Relaxed structures: NaLiClI

In NaLiClI at 2 GPa, every Li atom was replaced by Cu, Ag or In. Each began in the structure of NaLiClI, and the atoms and the lattice relaxed at 2 GPa within its symmetry.

NaCuClI (R3m), at 2 GPa, relaxed in PBE (GPAW) (doubtful):
{"group": "R3m", "cell": {"a": 4.403, "c": 18.371}, "sites": [["Cl", "3a", 0, 0, 0.2046], ["Cu", "3a", 0, 0, 0.0744], ["I", "3a", 0, 0, 0.7015], ["Na", "3a", 0, 0, 0.5195]]}

NaInClI (R3m), at 2 GPa, relaxed in PBE (GPAW):
{"group": "R3m", "cell": {"a": 4.306, "c": 22.646}, "sites": [["Cl", "3a", 0, 0, 0.236], ["I", "3a", 0, 0, 0.7576], ["In", "3a", 0, 0, 0.993], ["Na", "3a", 0, 0, 0.5134]]}
